Relaxed structures: CuCrS2

One point defect at a time was put into CuCrS2: Cu-on-Cr antisite; Cu vacancy. The perfect cell has 28 atoms. Its lattice was held, and the atoms relaxed.

A neutral Cu vacancy in CuCrS2 (R3m), 28-atom cell, spin-polarized, relaxed in r2SCAN (VASP):
{"group": "R3", "cell": {"a": 9.292, "c": 18.346}, "sites": [["Cr", "3a", 0, 0, 0.9947], ["Cr", "9b", 0.045, 0.2344, 0.6679], ["Cr", "9b", 0.1462, 0.7183, 0.0009], ["Cu", "9b", 0.0503, 0.244, 0.5222], ["Cu", "9b", 0.143, 0.7194, 0.8537], ["S", "3a", 0, 0, 0.2536], ["S", "3a", 0, 0, 0.7351], ["S", "9b", 0.0488, 0.2394, 0.9225], ["S", "9b", 0.0503, 0.2391, 0.4024], ["S", "9b", 0.1418, 0.7145, 0.2529], ["S", "9b", 0.1444, 0.7146, 0.7336]]}
